Relaxed structures: SrCa5S6

In SrCa5S6, one S atom in 24 (site 2 of 2) was replaced by P, As or Br. All runs used one cell of 48 atoms, in which the atoms and the lattice relaxed.

P substituting for S (site 2 of 2) in SrCa5S6 (C2/m), 1 in 24, spin-polarized, relaxed in r2SCAN:
48
Lattice="-5.8928 6.1149 6.6262 -5.9025 -6.1383 6.639 8.2474 -6.1271 6.6345" pbc="T T T"
Ca -1.178 -2.038 3.327
S -0.062 -4.062 4.947
S 0.026 0.015 4.941
S -3.564 2.093 4.95
S -3.567 -2.096 4.95
Sr 1.173 -6.132 6.639
Ca -2.373 -4.094 6.634
Ca 4.73 -4.129 6.63
Ca 1.124 -2.065 6.628
Sr -2.368 -0.001 6.636
Ca -5.887 2.043 6.628
Sr -5.883 6.105 6.63
S -1.238 -6.125 8.325
S 5.844 -6.14 8.331
S -4.705 -4.039 8.315
S 2.38 -4.049 8.32
S -1.169 -2.098 8.319
S -4.788 -0.023 8.323
S -1.165 2.093 8.347
S -4.674 4.02 8.337
Ca -0.004 -4.097 9.947
Ca 3.53 -2.049 9.933
Ca -7.092 -0.03 9.95
Ca 0.002 -0.009 9.946
Ca -3.59 1.957 9.947
Ca 0.05 -8.157 9.957
Ca -3.557 -6.089 9.956
Ca 3.541 -6.127 9.951
Ca -7.09 -4.098 9.954
Ca -3.548 -2.056 9.951
S 1.172 -10.195 11.581
P -2.386 -8.22 11.579
S 1.254 -6.119 11.578
S -2.393 -4.028 11.587
S -5.934 -2.108 11.585
S 1.15 -2.1 11.578
S -9.385 -0.028 11.57
S -2.308 -0.036 11.564
Ca 2.344 -8.19 13.259
Sr -1.158 -6.101 13.262
Ca -4.727 -4.1 13.269
Ca -8.255 -2.06 13.283
Ca -1.179 -2.058 13.261
S 0.007 -8.233 14.936
S -3.597 -6.155 14.936
S 0.031 -4.048 14.949
S -3.499 -2.109 14.944
Ca -2.358 -4.113 16.582

P substituting for S (site 2 of 2) in SrCa5S6 (C2/m), 1 in 24, spin-polarized, relaxed in PBEsol:
48
Lattice="-5.8198 6.0365 6.5724 -5.8253 -6.054 6.5836 8.1449 -6.0477 6.5794" pbc="T T T"
Ca -1.16 -2.008 3.298
S -0.042 -3.995 4.901
S -3.522 -2.069 4.907
S 0.04 0.006 4.899
S -3.52 2.062 4.907
Sr 1.165 -6.045 6.581
Ca 4.663 -4.053 6.598
Ca -2.335 -4.034 6.577
Ca 1.136 -2.033 6.593
Sr -2.333 -0.006 6.576
Sr -5.817 6.034 6.57
S -1.22 -6.039 8.24
S -4.639 -3.983 8.246
S -4.628 3.969 8.249
S 5.769 -6.059 8.265
S 2.347 -4.002 8.272
S -1.151 -2.069 8.257
S -4.721 -0.016 8.252
S -1.143 2.058 8.254
Ca -3.526 1.959 9.843
Ca 0.025 -8.05 9.858
Ca 3.491 -6.051 9.872
Ca -3.504 -6.029 9.855
Ca -0.007 -4.05 9.868
Ca -6.991 -4.047 9.875
Ca -3.5 -2.022 9.868
Ca 3.486 -2.019 9.861
Ca -6.993 -0.021 9.871
Ca -0.001 -0.004 9.866
S 1.145 -10.048 11.486
P -2.357 -8.114 11.489
S 1.225 -6.048 11.487
S -2.361 -3.986 11.49
S -5.852 -2.076 11.487
S 1.131 -2.072 11.483
S -9.263 -0.017 11.476
S -2.277 -0.015 11.47
Ca 2.327 -4.034 13.148
Ca 2.314 -8.079 13.15
Sr -1.154 -6.039 13.169
Ca -4.661 -4.045 13.156
Ca -8.149 -2.029 13.163
Ca -1.164 -2.028 13.153
S 0.022 -8.121 14.833
S -3.552 -6.062 14.834
S 0.027 -3.997 14.826
S -3.456 -2.078 14.819
Ca -2.333 -4.055 16.447

As substituting for S (site 2 of 2) in SrCa5S6 (C2/m), 1 in 24, spin-polarized, relaxed in r2SCAN:
48
Lattice="-5.8972 6.1181 6.6292 -5.9102 -6.1465 6.6438 8.2583 -6.1315 6.6427" pbc="T T T"
Ca -1.175 -2.04 3.333
S 0.024 0.018 4.946
S -0.07 -4.07 4.953
S -3.572 -2.099 4.954
S -3.565 2.095 4.953
Sr 1.177 -6.136 6.643
Ca -2.379 -4.1 6.637
Ca 1.102 -2.071 6.65
Sr -2.372 -0.001 6.64
Ca -5.891 2.046 6.629
Sr -5.886 6.106 6.63
Ca 4.749 -4.151 6.654
S 5.858 -6.151 8.346
S -1.238 -6.129 8.327
S 2.382 -4.056 8.334
S -4.716 -4.039 8.316
S -1.178 -2.101 8.331
S -4.8 -0.033 8.323
S -4.68 4.02 8.336
S -1.164 2.095 8.355
Ca -3.572 -6.077 9.947
Ca 3.536 -2.052 9.941
Ca -3.612 1.937 9.938
Ca 0.079 -8.163 9.952
Ca 3.55 -6.132 9.964
Ca -7.099 -4.102 9.965
Ca -0.005 -4.104 9.957
Ca -3.553 -2.061 9.961
Ca -7.101 -0.036 9.96
Ca 0.004 -0.007 9.955
S 1.179 -10.208 11.59
As -2.388 -8.234 11.585
S 1.263 -6.123 11.588
S -2.394 -4.032 11.597
S -5.938 -2.113 11.596
S 1.152 -2.104 11.586
S -9.395 -0.034 11.576
S -2.307 -0.043 11.572
Ca 2.344 -8.199 13.268
Sr -1.143 -6.091 13.288
Ca -4.729 -4.109 13.277
Ca -8.262 -2.065 13.295
Ca -1.175 -2.062 13.269
S -3.599 -6.165 14.948
S 0.01 -8.243 14.954
S 0.04 -4.046 14.968
S -3.49 -2.114 14.951
Ca -2.355 -4.12 16.597

As substituting for S (site 2 of 2) in SrCa5S6 (C2/m), 1 in 24, spin-polarized, relaxed in PBEsol:
48
Lattice="-5.8243 6.0412 6.581 -5.8322 -6.061 6.5922 8.1526 -6.0518 6.5889" pbc="T T T"
Ca -1.155 -2.009 3.307
S -0.047 -4.002 4.908
S -3.526 -2.071 4.914
S 0.04 0.007 4.906
S -3.522 2.064 4.915
Sr 1.168 -6.047 6.587
Ca 4.68 -4.078 6.632
Ca -2.34 -4.039 6.582
Ca 1.112 -2.037 6.626
Sr -2.336 -0.007 6.582
S -1.22 -6.041 8.244
S 5.78 -6.069 8.283
S -4.65 -3.983 8.251
S 2.347 -4.01 8.292
S -1.162 -2.072 8.274
S -4.733 -0.025 8.255
S -1.142 2.057 8.26
S -4.633 3.973 8.255
Ca -3.52 -6.011 9.846
Ca -3.546 1.936 9.833
Ca 0.051 -8.056 9.85
Ca 3.496 -6.056 9.89
Ca -0.01 -4.057 9.884
Ca -6.999 -4.05 9.893
Ca -3.507 -2.026 9.883
Ca 3.489 -2.02 9.874
Ca -7.001 -0.024 9.888
Ca -0.003 0.001 9.881
S 1.145 -10.058 11.501
As -2.361 -8.125 11.501
S 1.228 -6.051 11.503
S -2.363 -3.99 11.506
S -5.856 -2.079 11.504
S 1.131 -2.073 11.497
S -9.273 -0.021 11.49
S -2.278 -0.018 11.485
Ca 2.31 -8.087 13.163
Sr -1.142 -6.024 13.207
Ca -4.664 -4.053 13.172
Ca 2.33 -4.034 13.162
Ca -8.156 -2.032 13.182
Ca -1.161 -2.03 13.169
Sr 2.332 -0.015 13.164
S -3.449 -2.081 14.833
S 0.022 -8.129 14.858
S -3.557 -6.066 14.858
S 0.035 -3.991 14.854
Ca -2.333 -4.058 16.472

Br substituting for S (site 2 of 2) in SrCa5S6 (C2/m), 1 in 24, relaxed in r2SCAN:
48
Lattice="-5.8812 6.1102 6.6537 -5.8812 -6.1124 6.6557 8.2295 -6.1124 6.6514" pbc="T T T"
Ca -1.16 -2.031 3.343
S -0.003 -4.016 4.972
S -3.557 -2.086 4.964
S 0.079 -0.012 4.967
S -3.559 2.086 4.963
Ca -2.362 -4.072 6.642
Sr -2.359 0.002 6.644
Ca 4.766 -4.18 6.75
Ca 1.049 -2.039 6.757
S -4.7 -4.003 8.323
S 2.385 -4.018 8.326
S -4.783 -0.023 8.328
S -1.235 -6.122 8.369
S 5.846 -6.136 8.374
S -1.189 -2.087 8.368
S -1.159 2.092 8.361
S -4.66 4.03 8.364
Ca 0.134 -8.143 9.886
Ca -3.591 -5.991 9.892
Ca -3.597 1.92 9.889
Ca 3.536 -6.112 9.991
Ca -7.063 -4.072 9.992
Ca -0.008 -4.087 9.988
Ca -3.546 -2.032 9.993
Ca 3.524 -2.033 9.978
Ca -7.062 -0.011 9.99
Ca -0.007 0.007 9.989
S 1.12 -10.132 11.614
Br -2.386 -8.204 11.61
S 1.208 -6.123 11.597
S -2.386 -4.046 11.614
S -5.912 -2.088 11.622
S 1.143 -2.088 11.609
S -9.353 0 11.611
S -2.303 0.023 11.611
Ca 2.335 -8.154 13.289
Ca -4.705 -4.08 13.299
Ca 2.352 -4.062 13.296
Ca -8.234 -2.041 13.312
Ca -1.164 -2.042 13.294
Sr -4.705 0.001 13.302
Sr 2.353 -0.011 13.295
Sr -1.131 -6.03 13.376
S 0.009 -8.203 14.982
S -3.585 -6.122 14.993
S 0.047 -4.009 15.016
S -3.465 -2.09 14.975
Ca -2.344 -4.084 16.643

Br substituting for S (site 2 of 2) in SrCa5S6 (C2/m), 1 in 24, relaxed in PBEsol:
48
Lattice="-5.8141 6.0403 6.5777 -5.814 -6.0425 6.5798 8.1345 -6.0426 6.5745" pbc="T T T"
Ca -1.146 -2.005 3.306
S -0.003 -3.97 4.914
S -3.516 -2.062 4.906
S 0.078 -0.011 4.912
S -3.518 2.062 4.905
Ca -2.335 -4.025 6.567
Sr -2.333 0.002 6.568
Ca 4.709 -4.13 6.67
Ca 1.039 -2.016 6.677
S -4.647 -3.955 8.228
S 2.357 -3.973 8.232
S -4.729 -0.025 8.229
S -1.221 -6.052 8.272
S 5.779 -6.068 8.277
S -1.178 -2.063 8.274
S -1.147 2.068 8.267
S -4.607 3.984 8.27
Ca 0.129 -8.047 9.774
Ca -3.549 -5.924 9.78
Ca -3.555 1.896 9.778
Ca 3.494 -6.042 9.875
Ca -6.983 -4.029 9.878
Ca -0.008 -4.043 9.873
Ca -3.508 -2.005 9.878
Ca 3.484 -2.007 9.863
Ca -6.981 -0.011 9.875
Ca -0.008 0.006 9.874
S 1.106 -10.017 11.479
Br -2.36 -8.11 11.475
S 1.193 -6.052 11.465
S -2.359 -3.999 11.479
S -5.845 -2.064 11.489
S 1.13 -2.064 11.474
S -9.247 0 11.48
S -2.277 0.023 11.479
Ca 2.306 -8.061 13.135
Ca -4.652 -4.032 13.148
Ca 2.324 -4.015 13.143
Ca -1.15 -2.019 13.141
Sr -4.652 0.001 13.15
Sr 2.325 -0.011 13.143
Sr -1.12 -5.962 13.221
Ca -8.14 -2.018 13.16
S 0.009 -8.109 14.811
S -3.544 -6.052 14.82
S 0.046 -3.962 14.845
S -3.424 -2.066 14.803
Ca -2.318 -4.04 16.452
